Relaxed structures: In12P6As3BiSb2

In In12P6As3BiSb2, every In atom was replaced by Al or Ga. Each began in the structure of In12P6As3BiSb2, and the atoms and the lattice relaxed within its symmetry.

In12P6As3BiSb2 (P1), relaxed in PBE (CP2K):
24
Lattice="1.3241 -4.3918 -7.5205 -5.9931 2.192 -7.522 7.3078 6.5734 0.0105" pbc="T T T"
In -1.249 0.001 -13.242
P 1.318 4.378 -12.732
In 1.799 2.184 -11.307
Sb -2.696 -0.001 -10.826
Sb 4.614 2.181 -10.809
In -1.9 -2.192 -9.275
In -1.873 2.152 -9.231
P 0.667 -2.2 -8.891
P 0.694 2.181 -8.889
P 0.694 6.579 -8.883
In 1.306 -0.009 -7.528
In 1.298 4.377 -7.522
As 3.973 -0.006 -7.039
As -3.332 2.187 -7.026
As 3.965 4.38 -7.048
In 4.776 2.19 -5.753
In -2.578 -0.016 -5.717
P -0.033 -0.011 -5.219
P -0.033 4.39 -5.213
In 0.416 2.188 -3.799
In 7.787 4.38 -3.781
Bi 3.287 2.186 -3.3
In 4.121 4.41 -1.712
In 0.002 0.004 -0.011

Al12P6As3BiSb2 (P1), relaxed in PBE (CP2K):
24
Lattice="1.2287 -4.0752 -6.9542 -5.5378 2.0348 -6.9519 6.7605 6.1033 0.0039" pbc="T T T"
Al -1.139 0.001 -12.261
P 1.22 4.066 -11.779
Al 1.655 2.028 -10.46
Sb -2.481 -0.005 -10.007
Sb 4.281 2.031 -9.996
Al -1.743 -2.034 -8.562
Al -1.72 1.993 -8.523
P 0.627 -2.04 -8.215
P 0.649 2.025 -8.213
P 0.651 6.109 -8.208
Al 1.212 -0.005 -6.962
Al 1.204 4.064 -6.958
As 3.68 -0.004 -6.508
As -3.077 2.03 -6.494
As 3.673 4.069 -6.519
Al -2.374 -0.013 -5.301
Al 4.424 2.034 -5.343
P -0.031 -0.009 -4.829
P -0.031 4.074 -4.825
Al 0.374 2.032 -3.516
Al 7.191 4.067 -3.506
Bi 3.053 2.032 -3.048
Al 3.819 4.102 -1.572
Al -0.001 0.003 -0.009

Ga12P6As3BiSb2 (P1), held on the lattice of In12P6As3BiSb2, relaxed in PBEsol (VASP):
24
Lattice="1.2999 -4.3095 -7.3821 -5.8851 2.1502 -7.3835 7.1743 6.4479 0.0117" pbc="T T T"
Ga -1.215 -0.003 -12.997
P 1.255 4.294 -12.498
Ga 1.78 2.138 -11.099
Sb -2.611 -0.007 -10.609
Sb 4.567 2.14 -10.594
Ga -1.869 -2.154 -9.1
Ga -1.845 2.104 -9.055
P 0.613 -2.159 -8.74
P 0.633 2.136 -8.732
P 0.633 6.456 -8.727
Ga 1.26 -0.005 -7.397
Ga 8.453 2.138 -7.382
Ga 1.259 4.294 -7.385
As 3.942 -0.007 -6.917
As -3.238 2.144 -6.907
As 3.933 4.298 -6.924
Ga 4.692 2.144 -5.651
Ga -2.519 -0.011 -5.613
P -0.066 -0.007 -5.118
P -0.066 4.302 -5.113
Ga 0.43 2.148 -3.724
Ga 7.66 4.299 -3.712
Bi 3.269 2.144 -3.223
Ga 4.038 4.33 -1.674
